Relaxed structures: PdSnSe4

In PdSnSe4, a fraction x of the Se atoms was replaced by Te. Every composition used one cell of 12 atoms with 8 of these sites, and the atoms and the lattice relaxed.

PdSnSe4 (P21/c), relaxed in PBEsol:
{"group": "P2_1/c", "cell": {"a": 6.385, "b": 6.331, "c": 6.876, "beta": 91.0}, "sites": [["Pd", "2a", 0, 0, 0], ["Se", "4e", 0.0674, 0.6255, 0.8818], ["Se", "4e", 0.3625, 0.0763, 0.8949], ["Sn", "2d", 0.5, 0, 0.5]]}
